SrNiPdGe (P-6m2)

SrNiPdGe was derived from SrNiCuSi (R3m) by replacing Cu by Pd, then relaxing it anew from a structure of space group P-6m2, then replacing Si by Ge.

Method
r2SCAN: meta-GGA DFT (VASP), gave the structure
PBEsol: plane-wave DFT (VASP), relaxed for itself
RPA@r2SCAN: random-phase approximation (VASP), at the r2SCAN geometry

Computing times, on virtual CPUs of a shared Intel Xeon server
Method | k-points | One run
r2SCAN (VASP) | 11×11×4 | 4.4 min on 6 CPUs
PBEsol (VASP) | 11×11×4 | 2.1 min on 2 CPUs
RPA@r2SCAN (VASP) | n/a | 2.6 h on 16 CPUs
One run is the wall time to compute the 8-atom cell from scratch, at fixed geometry with those k-points, plus any analysis of its bands, orbitals and charges, which differs between methods. The RPA's time for a cell covers about twenty starts of its program, on the primitive cell and several k-meshes, which count as one run.

The properties listed below are for a state with no moment on Ni. The RPA's numerical error is about 5 meV per atom in a crystal with a clear gap and 15 in one without, or at times three times that, so it doesn't resolve smaller differences. Its formation energies count from magnetic elements whose own energies can be 0.1 to 0.2 eV per atom off. The density of states is a broadened average over interpolated bands, and can be 20% or more from the value at the Fermi level itself.

Properties
Property | Method and value
Formation energy (eV/atom) | r2SCAN gives −0.538, PBEsol gives −0.528, RPA@r2SCAN gives −0.522
Volume per atom (Å³) | r2SCAN gives 20.54, PBEsol gives 20.08
Density of states at E_F (states/eV per atom) | r2SCAN gives 0.54, PBEsol gives 0.56

It has no band gap in r2SCAN, and the states at the Fermi level are mainly Ni d and Pd d.

Stability
At 0 K, the machine-learned potential SevenNet-0 finds no imaginary vibration in a supercell of 32 atoms.

Structure
The crystal is hexagonal (P-6m2). Its primitive cell in POSCAR format:
SrNiPdGe
1.0
4.2366 0 0
-2.1183 3.669 0
0 0 10.5732
Ge Ni Pd Sr
2 2 2 2
Direct
0.6667 0.3333 0.2619
0.6667 0.3333 0.7381
0 0 0.2869
0 0 0.7131
0.3333 0.6667 0.2056
0.3333 0.6667 0.7944
0 0 0
0.3333 0.6667 0.5